Relaxed structures: LiCo2

One point defect at a time was put into LiCo2: Co vacancy (site 1 of 2); Li-on-Co antisite (site 1 of 2). The perfect cell has 36 atoms. Its lattice was held, and the atoms relaxed.

A neutral Co vacancy (site 1 of 2) in LiCo2 (P63/mmc), 36-atom cell, spin-polarized, relaxed in PBEsol:
{"group": "P-31m", "cell": {"a": 8.089, "c": 7.545}, "sites": [["Co", "1b", 0, 0, 0.5], ["Co", "2c", "1/3", "2/3", 0], ["Co", "2d", "1/3", "2/3", 0.5], ["Co", "6k", 0, 0.1665, 0.7549], ["Co", "12l", 0.1619, 0.4938, 0.7503], ["Li", "6k", 0, 0.3314, 0.4364], ["Li", "6k", 0, 0.3363, 0.0663]]}

A neutral Li-on-Co antisite (site 1 of 2) in LiCo2 (P63/mmc), 36-atom cell, spin-polarized, relaxed in PBEsol:
{"group": "P-31m", "cell": {"a": 8.089, "c": 7.545}, "sites": [["Co", "1b", 0, 0, 0.5], ["Co", "2c", "1/3", "2/3", 0], ["Co", "2d", "1/3", "2/3", 0.5], ["Co", "6k", 0, 0.1703, 0.741], ["Co", "12l", 0.1624, 0.4944, 0.7502], ["Li", "1a", 0, 0, 0], ["Li", "6k", 0, 0.3353, 0.435], ["Li", "6k", 0, 0.3371, 0.067]]}
